Tetragonal HgZnSeTe from first principles

The starting structure is that of ZnTe (F-43m), with 1/2 of the Zn replaced by Hg and 1/2 of the Te replaced by Se in one ordered arrangement.

How was it computed?
VASP relaxed the cell in r2SCAN, with PBE PAW potentials (Zn, Se, Te, Hg), a 500 eV cutoff, Gaussian smearing of 0.1 eV. That geometry also served for the hybrid HSE06 (VASP) and PBEsol+SOC (VASP). A copy was also relaxed with PBEsol (VASP).

Computing times, on virtual CPUs of a shared Intel Xeon server
Method | k-points | One run
r2SCAN (VASP) | 9×9×3 | not given
r2SCAN (GPAW) | 9×9×3 | 2.8 min on 8 CPUs
PBEsol (VASP) | 9×9×3 | not given
PBEsol+SOC (VASP) | 9×9×3 | not given
MN12-L (VASP) | 9×9×3 | not given
LAK (VASP) | 9×9×3 | not given
r2SCAN0 (VASP) | 5×5×2 | not given
HSE06 (VASP) | 5×5×2 | not given
One run is the wall time to compute the 8-atom cell from scratch, at fixed geometry with those k-points, plus any analysis of its bands, orbitals and charges, which differs between methods.

Where are the atoms?
data_HgZnSeTe
_symmetry_space_group_name_H-M 'P-4m2'
_symmetry_Int_Tables_number 115
_cell_length_a 4.332
_cell_length_b 4.332
_cell_length_c 12.299
_cell_angle_alpha 90
_cell_angle_beta 90
_cell_angle_gamma 90
loop_
_atom_site_label
_atom_site_fract_x
_atom_site_fract_y
_atom_site_fract_z
Zn1 0.5 0.5 0.5
Zn2 0.5 0.5 0
Se1 0 0.5 0.3979
Te1 0.5 0 0.1228
Hg1 0 0 0.2684

Hg has 2 Se at 2.69 and 2 Te at 2.81 Å.

What does the calculation predict?
Property | Method and value
Band gap (eV) | r2SCAN gives 0.27, HSE06 gives 0.72, PBEsol gives 0.00, PBEsol+SOC gives 0.00
Formation energy (eV/atom) | r2SCAN gives −0.434, PBEsol gives −0.327
Volume per atom (Å³) | r2SCAN gives 28.85, PBEsol gives 28.23

The r2SCAN gap is so narrow that the bands may be crossed or inverted. r2SCAN0 typically makes a semiconductor's gap 0.7 eV too wide. The hybrid r2SCAN0 in the program VASP disagrees on the band gap, giving 1.53 eV.

What is known of its stability?
At 0 K, the machine-learned potential PET-OMat-S finds no imaginary vibration in a supercell of 32 atoms.